Computed properties of Al4Zr2TiO12 (R-3)

This crystal was modelled from La4Ti3O12 (R-3) by replacing La by Al, then replacing 66.7% of the Ti by Zr in an ordered pattern.

VASP relaxed the cell in HSE06, with PBE PAW potentials (O, Al, Ti_sv, Zr_sv), a 520 eV cutoff, Gaussian smearing of 0.02 eV, 25% exact exchange screened at 0.2 1/Å, and energies, forces and stresses corrected to twice the k-points along each axis by r2SCAN's change. A copy was also relaxed with r2SCAN (VASP).

Computing times, on virtual CPUs of a shared Intel Xeon server
Method | k-points | One run
HSE06 (VASP) | 3×3×3 | 11 min on 16 CPUs
r2SCAN (VASP) | 5×5×5 | 4.7 min on 2 CPUs
MS1 (VASP) | 5×5×5 | 11 min on 1 CPU
One run is the wall time to compute the 19-atom cell from scratch, at fixed geometry with those k-points, plus any analysis of its bands, orbitals and charges, which differs between methods. Semilocal runs correct the energies, forces and stresses of HSE06 (VASP) for a coarse k-mesh, and a single run's time leaves them out.

The HSE06 k-mesh is coarse, which can put its gap about 0.05 eV off.

The crystal is trigonal (R-3). Its primitive cell in POSCAR format:
Al4Zr2TiO12
1.0
-2.493 4.318 0
2.493 4.318 0
-2.493 -1.4393 -8.8137
O Ti Zr Al
12 1 2 4
Direct
0.3752 0.8974 0.8714
0.6248 0.1026 0.1286
0.7274 0.2466 0.8714
0.2726 0.7534 0.1286
0.026 0.5987 0.8714
0.974 0.4013 0.1286
0.4905 0.4264 0.6207
0.5095 0.5736 0.3793
0.0831 0.1111 0.6207
0.9169 0.8889 0.3793
0.8057 0.7038 0.6207
0.1943 0.2962 0.3793
0 0 0
0.5838 0.8324 0.2485
0.4162 0.1676 0.7515
0.8426 0.3148 0.4723
0.1574 0.6852 0.5277
0.7416 0.5167 0.775
0.2584 0.4833 0.225

Property | HSE06 | r2SCAN
Band gap (eV) | 4.73 | 3.44
Formation energy (eV/atom) | −3.217 | −3.375
Volume per atom (Å³) | 9.99 | 10.05

In HSE06 the gap is indirect; the valence edge is mainly O p.

At 0 K, the machine-learned potential SevenNet-l3i5 finds no imaginary vibration at the zone centre. Its HSE06 energy of mixing from Al4Ti3O12 and Al4Zr3O12 in the R-3 structure is +36 meV/atom.